Computed properties of RbCdBiI6 (P312)

The starting structure is a calculated one from the Alexandria database (agm005088751).

We optimised the atoms and lattice with plane-wave r2SCAN in our DFT code, keeping the symmetry. We then ran the hybrid HSE06 (our DFT code) on the result. For comparison we relaxed it with PBEsol (our DFT code).

Computing times, on virtual CPUs of a shared AMD EPYC server
Method | k-points | One run
r2SCAN (our DFT code) | 4×4×4 | 86 s on 1 CPU
PBEsol (our DFT code) | 4×4×4 | 57 s on 1 CPU
r2SCAN+rVV10 (our DFT code) | 4×4×4 | 31 s on 2 CPUs
DD-r2SCANH (our DFT code) | 2×2×2 | 50 s on 2 CPUs
HSE06 (our DFT code) | 2×2×2 | 68 s on 1 CPU
One run is the wall time to compute the 9-atom cell from scratch, at fixed geometry with those k-points, plus any analysis of its bands, orbitals and charges, which differs between methods. One run of DD-r2SCANH (our DFT code) leaves out the run for its permittivity. Semilocal runs correct the energies, forces and stresses of HSE06 (our DFT code) for a coarse k-mesh, and a single run's time leaves them out.

Spin-orbit coupling is left out of the properties listed below, though the crystal holds Bi and I. The formation energy's elemental references include the I2 molecule. The HSE06 k-mesh is coarse, which can put its gap about 0.05 eV off.

data_RbCdBiI6
_symmetry_space_group_name_H-M 'P312'
_symmetry_Int_Tables_number 149
_cell_length_a 7.852
_cell_length_b 7.852
_cell_length_c 8.069
_cell_angle_alpha 90
_cell_angle_beta 90
_cell_angle_gamma 120
loop_
_atom_site_label
_atom_site_fract_x
_atom_site_fract_y
_atom_site_fract_z
Rb1 0 0 0
Cd1 0.6667 0.3333 0.5
I1 0.636 0.0087 0.2809
Bi1 0.3333 0.6667 0.5

Rb has 6 I at 3.67 Å; Cd has 6 I at 3.01 Å; Bi has 6 I at 3.10 Å.

At 0 K, r2SCAN finds a vibration that is very soft or unstable, though PBEsol in the program VASP finds no imaginary vibration at the zone centre.

Property | r2SCAN | HSE06 | PBEsol
Band gap (eV) | 3.09 | 3.54 | 2.72
Formation energy (eV/atom) | −1.010 | n/a | −0.912
Volume per atom (Å³) | 47.87 | n/a | 46.17
Bulk modulus (GPa) | n/a | n/a | 9
Harmonic-mean electron mass (m_e) | 1.162 | 1.054 | 1.082
Harmonic-mean hole mass (m_e) | 2.66 | n/a | n/a

In r2SCAN the valence edge is mainly I p; the conduction edge is mainly Bi p and I p. Local-orbital LDA in the program CP2K disagrees on the harmonic-mean electron mass, giving 0.716 m_e.